Relaxed structures: Hf9Si9C17P

A second P atom was put on C sites at different distances from the first, in P-doped HfSiC2. All runs used one cell of 36 atoms, in which the atoms and the lattice relaxed.

Hf9Si9C17P (R3m), relaxed in r2SCAN:
{"group": "R3m", "cell": {"a": 10.159, "c": 16.31}, "sites": [["C", "3a", 0, 0, 0.5247], ["C", "3a", 0, 0, 0.8646], ["C", "9b", 0.2157, 0.4314, 0.6706], ["C", "9b", 0.2206, 0.1103, 0.6742], ["C", "9b", 0.2214, 0.4429, 0.0066], ["C", "18c", 0.0029, 0.3334, 0.5253], ["Hf", "3a", 0, 0, 0.0106], ["Hf", "3a", 0, 0, 0.3858], ["Hf", "3a", 0, 0, 0.724], ["Hf", "18c", 0.001, 0.3337, 0.3874], ["P", "3a", 0, 0, 0.1764], ["Si", "9b", 0.2101, 0.4203, 0.8943], ["Si", "9b", 0.2159, 0.4319, 0.5569], ["Si", "9b", 0.2205, 0.1102, 0.5601]]}

Hf9Si9C17P (R3m), relaxed in PBEsol:
{"group": "R3m", "cell": {"a": 10.119, "c": 16.239}, "sites": [["C", "3a", 0, 0, 0.5254], ["C", "3a", 0, 0, 0.8645], ["C", "9b", 0.2155, 0.431, 0.6705], ["C", "9b", 0.2208, 0.1104, 0.6744], ["C", "9b", 0.2217, 0.4434, 0.0068], ["C", "18c", 0.0004, 0.3362, 0.1922], ["Hf", "3a", 0, 0, 0.0099], ["Hf", "3a", 0, 0, 0.3867], ["Hf", "3a", 0, 0, 0.7241], ["Hf", "18c", 0.0009, 0.3335, 0.3877], ["P", "3a", 0, 0, 0.1755], ["Si", "9b", 0.2101, 0.4203, 0.8939], ["Si", "9b", 0.2163, 0.4326, 0.5561], ["Si", "9b", 0.2207, 0.1103, 0.5597]]}

Hf9Si9C16P2 (Cm), close pair, relaxed in r2SCAN:
{"group": "Cm", "cell": {"a": 12.609, "b": 10.172, "c": 8.071, "beta": 105.83}, "sites": [["C", "2a", 0.101, 0, 0.9006], ["C", "2a", 0.135, 0, 0.5345], ["C", "2a", 0.281, 0.5, 0.2334], ["C", "2a", 0.3021, 0.5, 0.863], ["C", "4b", 0.1026, 0.3222, 0.8791], ["C", "4b", 0.1538, 0.3248, 0.5253], ["C", "4b", 0.2694, 0.166, 0.2271], ["C", "4b", 0.3017, 0.1668, 0.864], ["C", "4b", 0.4403, 0.3314, 0.5675], ["C", "4b", 0.4738, 0.3354, 0.1948], ["Hf", "2a", 0.1584, 0.5, 0.0008], ["Hf", "2a", 0.2551, 0, 0.3759], ["Hf", "2a", 0.4429, 0.5, 0.7226], ["Hf", "4b", 0.11, 0.1683, 0.0543], ["Hf", "4b", 0.2853, 0.3333, 0.3856], ["Hf", "4b", 0.4383, 0.1779, 0.7382], ["P", "2a", 0.4435, 0, 0.5435], ["P", "2a", 0.4942, 0, 0.1653], ["Si", "2a", 0.0951, 0.5, 0.4535], ["Si", "2a", 0.2129, 0, 0.7876], ["Si", "2a", 0.3933, 0.5, 0.1239], ["Si", "4b", 0.0508, 0.1667, 0.4541], ["Si", "4b", 0.2164, 0.3219, 0.7728], ["Si", "4b", 0.3754, 0.1831, 0.1098]]}

Hf9Si9C16P2 (Cm), close pair, relaxed in PBEsol:
{"group": "Cm", "cell": {"a": 12.577, "b": 10.111, "c": 8.026, "beta": 105.94}, "sites": [["C", "2a", 0.1005, 0, 0.9025], ["C", "2a", 0.1333, 0, 0.5362], ["C", "2a", 0.2811, 0.5, 0.233], ["C", "2a", 0.3021, 0.5, 0.8621], ["C", "4b", 0.1025, 0.3214, 0.8781], ["C", "4b", 0.1538, 0.3237, 0.5241], ["C", "4b", 0.2695, 0.1646, 0.2282], ["C", "4b", 0.3011, 0.166, 0.8645], ["C", "4b", 0.4401, 0.3304, 0.5685], ["C", "4b", 0.4733, 0.3351, 0.1958], ["Hf", "2a", 0.1589, 0.5, 0.9991], ["Hf", "2a", 0.2546, 0, 0.3796], ["Hf", "2a", 0.4425, 0.5, 0.7231], ["Hf", "4b", 0.1094, 0.1688, 0.0562], ["Hf", "4b", 0.2853, 0.3329, 0.3859], ["Hf", "4b", 0.4375, 0.176, 0.7387], ["P", "2a", 0.4453, 0, 0.5402], ["P", "2a", 0.4949, 0, 0.1621], ["Si", "2a", 0.0979, 0.5, 0.4503], ["Si", "2a", 0.2128, 0, 0.7883], ["Si", "2a", 0.3937, 0.5, 0.1219], ["Si", "4b", 0.0509, 0.1671, 0.454], ["Si", "4b", 0.2174, 0.3223, 0.7719], ["Si", "4b", 0.3756, 0.1829, 0.11]]}

Hf9Si9C16P2 (Cm), middle pair, relaxed in r2SCAN:
{"group": "Cm", "cell": {"a": 12.674, "b": 10.102, "c": 8.063, "beta": 106.09}, "sites": [["C", "2a", 0.028, 0.5, 0.1568], ["C", "2a", 0.212, 0, 0.1187], ["C", "2a", 0.3729, 0.5, 0.798], ["C", "2a", 0.3908, 0.5, 0.4283], ["C", "4b", 0.0177, 0.1725, 0.1415], ["C", "4b", 0.0634, 0.181, 0.7823], ["C", "4b", 0.2022, 0.335, 0.4648], ["C", "4b", 0.2273, 0.3351, 0.0958], ["C", "4b", 0.3537, 0.176, 0.8094], ["C", "4b", 0.4001, 0.1658, 0.44], ["Hf", "2a", 0.0104, 0, 0.663], ["Hf", "2a", 0.2427, 0.5, 0.9425], ["Hf", "2a", 0.3798, 0, 0.2711], ["Hf", "4b", 0.0649, 0.318, 0.589], ["Hf", "4b", 0.2216, 0.1593, 0.951], ["Hf", "4b", 0.3835, 0.3319, 0.2773], ["P", "2a", 0.0541, 0.5, 0.7743], ["P", "2a", 0.1779, 0, 0.4997], ["Si", "2a", 0.0946, 0, 0.2026], ["Si", "2a", 0.2779, 0.5, 0.5377], ["Si", "2a", 0.4109, 0, 0.9258], ["Si", "4b", 0.1175, 0.3372, 0.2115], ["Si", "4b", 0.2956, 0.184, 0.561], ["Si", "4b", 0.4515, 0.3202, 0.8922]]}

Hf9Si9C16P2 (Cm), middle pair, relaxed in PBEsol:
{"group": "Cm", "cell": {"a": 12.645, "b": 10.037, "c": 8.022, "beta": 106.22}, "sites": [["C", "2a", 0.0269, 0.5, 0.1558], ["C", "2a", 0.213, 0, 0.1192], ["C", "2a", 0.3733, 0.5, 0.7982], ["C", "2a", 0.3914, 0.5, 0.4281], ["C", "4b", 0.0185, 0.1727, 0.1429], ["C", "4b", 0.0627, 0.1828, 0.7826], ["C", "4b", 0.2036, 0.3348, 0.4632], ["C", "4b", 0.2264, 0.3358, 0.0944], ["C", "4b", 0.3534, 0.1749, 0.8111], ["C", "4b", 0.4008, 0.1652, 0.4409], ["Hf", "2a", 0.0106, 0, 0.6636], ["Hf", "2a", 0.2422, 0.5, 0.9401], ["Hf", "2a", 0.3807, 0, 0.2715], ["Hf", "4b", 0.0662, 0.3177, 0.5872], ["Hf", "4b", 0.221, 0.1597, 0.9503], ["Hf", "4b", 0.3832, 0.3318, 0.2763], ["P", "2a", 0.052, 0.5, 0.7736], ["P", "2a", 0.1774, 0, 0.5019], ["Si", "2a", 0.0944, 0, 0.2038], ["Si", "2a", 0.2783, 0.5, 0.5395], ["Si", "2a", 0.4114, 0, 0.9248], ["Si", "4b", 0.1168, 0.3367, 0.2111], ["Si", "4b", 0.296, 0.1837, 0.5616], ["Si", "4b", 0.4507, 0.3208, 0.8933]]}

Hf9Si9C16P2 (R3m), far pair, spin-polarized, relaxed in r2SCAN:
{"group": "R3m", "cell": {"a": 10.217, "c": 16.57}, "sites": [["C", "3a", 0, 0, 0.8672], ["C", "9b", 0.2148, 0.4296, 0.6718], ["C", "9b", 0.2155, 0.4309, 0.0044], ["C", "9b", 0.2215, 0.1107, 0.6755], ["C", "18c", 0.0017, 0.335, 0.526], ["Hf", "3a", 0, 0, 0.0075], ["Hf", "3a", 0, 0, 0.3549], ["Hf", "3a", 0, 0, 0.7263], ["Hf", "18c", 0.0011, 0.3337, 0.3896], ["P", "3a", 0, 0, 0.1796], ["P", "3a", 0, 0, 0.5113], ["Si", "9b", 0.2068, 0.4135, 0.8942], ["Si", "9b", 0.2106, 0.4211, 0.231], ["Si", "9b", 0.2145, 0.429, 0.5594]]}

Hf9Si9C16P2 (R3m), far pair, spin-polarized, relaxed in PBEsol:
{"group": "R3m", "cell": {"a": 10.175, "c": 16.5}, "sites": [["C", "3a", 0, 0, 0.8677], ["C", "9b", 0.2146, 0.4293, 0.6721], ["C", "9b", 0.2153, 0.4306, 0.0047], ["C", "9b", 0.2208, 0.1104, 0.6758], ["C", "18c", 0.0019, 0.3349, 0.5262], ["Hf", "3a", 0, 0, 0.0075], ["Hf", "3a", 0, 0, 0.3533], ["Hf", "3a", 0, 0, 0.7272], ["Hf", "18c", 0.0014, 0.3338, 0.39], ["P", "3a", 0, 0, 0.1788], ["P", "3a", 0, 0, 0.5105], ["Si", "9b", 0.2066, 0.4133, 0.8939], ["Si", "9b", 0.2105, 0.4209, 0.2307], ["Si", "9b", 0.2151, 0.4302, 0.5589]]}
